Monoclinic C4H6N6S3 from first principles

C4H6N6S3 was derived from C4H6N6O3 (C2/c) by replacing O by S.

We optimised the atoms and lattice with plane-wave r2SCAN+D3(BJ) in our DFT code, keeping the symmetry. We then ran the hybrid HSE06+D3(BJ) (our DFT code) on the result. For comparison we relaxed it with rVV10 (our DFT code).

Computing times, on virtual CPUs of a shared AMD EPYC server
Method | k-points | One run
r2SCAN+D3(BJ) (our DFT code) | 3×3×3 | 66 s on 1 CPU
r2SCAN+D3(BJ) (VASP) | 3×3×3 | not given
rVV10 (our DFT code) | 3×3×3 | 44 s on 1 CPU
r2SCAN+rVV10 (our DFT code) | 3×3×3 | 32 s on 1 CPU
mBEEF (VASP) | 3×3×3 | not given
PBE0 (VASP) | 2×2×2 | not given
HSE06+D3(BJ) (our DFT code) | 3×3×3 | 80 s on 2 CPUs
One run is the wall time to compute the 38-atom cell from scratch, at fixed geometry with those k-points, plus any analysis of its bands, orbitals and charges, which differs between methods. Semilocal runs correct the energies, forces and stresses of HSE06+D3(BJ) (our DFT code) for a coarse k-mesh, and a single run's time leaves them out.

The cell's proportions changed by 51% as it relaxed. The formation energy's elemental references include diamond-cubic C and the S8 molecule. The HSE06+D3(BJ) k-mesh is coarse, which can put its gap about 0.05 eV off.

Monoclinic, C2/c (No. 15), with a = 13.203 Å, b = 8.555 Å, c = 7.881 Å, β = 90.1°
H 8f (0.2427, 0.348, 0.313), 8f (0.2601, 0.166, 0.227), 8f (0.0687, 0.076, 0.457)
C 8f (0.1166, 0.257, 0.196), 8f (0.0534, 0.394, 0.237)
N 8f (0.0740, 0.155, 0.097), 8f (0.2111, 0.252, 0.261), 8f (0.4073, 0.037, 0.267)
S 4e (0, 0.661, 1/4), 8f (0.1474, 0.009, 0.019)

Property | r2SCAN+D3(BJ) | HSE06+D3(BJ) | rVV10
Band gap (eV) | 1.92 | 2.73 | 1.70
Formation energy (eV/atom) | 0.016 | n/a | 0.011
Volume per atom (Å³) | 11.71 | n/a | 11.71
Bulk modulus (GPa) | n/a | n/a | 17
Harmonic-mean hole mass (m_e) | 2.00 | 1.98 | 1.93
Shear modulus (GPa) | n/a | n/a | 8

In r2SCAN+D3(BJ) the gap is nearly direct; the valence edge is mainly S p and N p; the conduction edge is mainly N p and S p. PBE0 typically makes a semiconductor's gap 0.5 eV too wide. The hybrid PBE0 in the program VASP disagrees on the band gap, giving 3.49 eV.

At 0 K, rVV10 finds no imaginary vibration at the zone centre, though the machine-learned potential SevenNet-0+D3(BJ) finds it unstable against strain.